Relaxed structures: Ba3ZrTi2O9

A uniaxial stress strained Ba3ZrTi2O9 along [010]. Positive strain is tensile. The atoms and the rest of the lattice relaxed, so that the only stress is the imposed one.

Ba3ZrTi2O9 (Pmm2), -0.8% uniaxial strain along [010], relaxed in PBEsol (VASP):
{"group": "Pmm2", "cell": {"a": 4.061, "b": 11.93, "c": 4.14}, "sites": [["Ba", "1c", 0.5, 0, 0.5904], ["Ba", "2h", 0.5, 0.3248, 0.5826], ["O", "1a", 0, 0, 0.0539], ["O", "1b", 0, 0.5, 0.5699], ["O", "1d", 0.5, 0.5, 0.0677], ["O", "2g", 0, 0.1628, 0.5468], ["O", "2g", 0, 0.3233, 0.0586], ["O", "2h", 0.5, 0.1629, 0.0685], ["Ti", "2g", 0, 0.1624, 0.1056], ["Zr", "1b", 0, 0.5, 0.074]]}

Ba3ZrTi2O9 (Pmm2), -1.6% uniaxial strain along [010], relaxed in PBEsol (VASP):
{"group": "Pmm2", "cell": {"a": 4.069, "b": 11.834, "c": 4.155}, "sites": [["Ba", "1c", 0.5, 0, 0.592], ["Ba", "2h", 0.5, 0.3249, 0.5835], ["O", "1a", 0, 0, 0.0508], ["O", "1b", 0, 0.5, 0.5695], ["O", "1d", 0.5, 0.5, 0.068], ["O", "2g", 0, 0.1628, 0.546], ["O", "2g", 0, 0.3233, 0.0561], ["O", "2h", 0.5, 0.1629, 0.07], ["Ti", "2g", 0, 0.1623, 0.1071], ["Zr", "1b", 0, 0.5, 0.0744]]}

Ba3ZrTi2O9 (Pmm2), -2.4% uniaxial strain along [010], relaxed in PBEsol (VASP):
{"group": "Pmm2", "cell": {"a": 4.077, "b": 11.738, "c": 4.171}, "sites": [["Ba", "1c", 0.5, 0, 0.5938], ["Ba", "2h", 0.5, 0.3251, 0.5848], ["O", "1a", 0, 0, 0.0471], ["O", "1b", 0, 0.5, 0.5691], ["O", "1d", 0.5, 0.5, 0.0682], ["O", "2g", 0, 0.1628, 0.545], ["O", "2g", 0, 0.3232, 0.0529], ["O", "2h", 0.5, 0.1629, 0.0717], ["Ti", "2g", 0, 0.1622, 0.1088], ["Zr", "1b", 0, 0.5, 0.0753]]}

Ba3ZrTi2O9 (Pmm2), -2.4% uniaxial strain along [010], other dimensions held, relaxed in PBEsol (VASP):
{"group": "Pmm2", "cell": {"a": 4.054, "b": 11.738, "c": 4.127}, "sites": [["Ba", "1c", 0.5, 0, 0.5902], ["Ba", "2h", 0.5, 0.325, 0.5822], ["O", "1a", 0, 0, 0.0498], ["O", "1b", 0, 0.5, 0.5699], ["O", "1d", 0.5, 0.5, 0.07], ["O", "2g", 0, 0.1628, 0.5489], ["O", "2g", 0, 0.3233, 0.0551], ["O", "2h", 0.5, 0.1629, 0.0712], ["Ti", "2g", 0, 0.1623, 0.1056], ["Zr", "1b", 0, 0.5, 0.0741]]}
